Computed properties of Sr2Sb5As (Cm)

This crystal was derived from BaP3 (C2/m) by replacing Ba by Sr, then replacing P by Sb, then replacing 16.7% of the Sb by As in an ordered pattern.

r2SCAN: meta-GGA DFT (our DFT code), gave the structure
HSE06: hybrid DFT (VASP), at the r2SCAN geometry
PBEsol: plane-wave DFT (our DFT code), relaxed for itself

Computing times, on virtual CPUs of a shared AMD EPYC server
Method | k-points | One run
r2SCAN (our DFT code) | 6×6×8 | 4.9 min on 1 CPU
PBEsol (our DFT code) | 6×6×8 | 3.3 min on 1 CPU
r2SCAN+D3(BJ) (our DFT code) | 6×6×8 | 2.2 min on 1 CPU
HSE06 (VASP) | 6×6×8 | not given
HISS (our DFT code) | 6×6×8 | 93 s on 12 CPUs
One run is the wall time to compute the 8-atom cell from scratch, at fixed geometry with those k-points, plus any analysis of its bands, orbitals and charges, which differs between methods. HSE06 (VASP) takes its exact exchange from every second k-point along each axis.

Spin-orbit coupling is left out of the properties listed below, though the crystal holds Sb.

The crystal is monoclinic (Cm). Its primitive cell in extended XYZ format, in Å:
8
Lattice="6.3792 -4.3226 -0.0393 6.3792 4.3226 -0.0393 -2.012 0 4.7787" pbc="T T T"
As 3.027 0 4.576
Sb 7.645 0 0.203
Sb 6.23 -2.268 3.427
Sb 4.476 2.184 1.194
Sb 4.476 -2.184 1.194
Sb 6.23 2.268 3.427
Sr 1.763 0 1.496
Sr 9.138 0 3.284

Property | Method and value
Band gap (eV) | r2SCAN gives 0.08, HSE06 gives 0.27, PBEsol gives 0.00
Formation energy (eV/atom) | r2SCAN gives −0.557, PBEsol gives −0.443
Volume per atom (Å³) | r2SCAN gives 32.86, PBEsol gives 31.12
Bulk modulus (GPa) | PBEsol gives 36
Shear modulus (GPa) | PBEsol gives 16
Debye temperature from elasticity (K) | PBEsol gives 177

VdW-DF2 in the program VASP disagrees on the volume per atom, giving 36.47 Å³. The hybrid HISS in our DFT code disagrees on the band gap, giving 0.52 eV.

At 0 K, r2SCAN finds no imaginary vibration at the zone centre. Its r2SCAN energy of mixing from SrSb3 and SrAs3 in the C2/m structure is +13 meV/atom.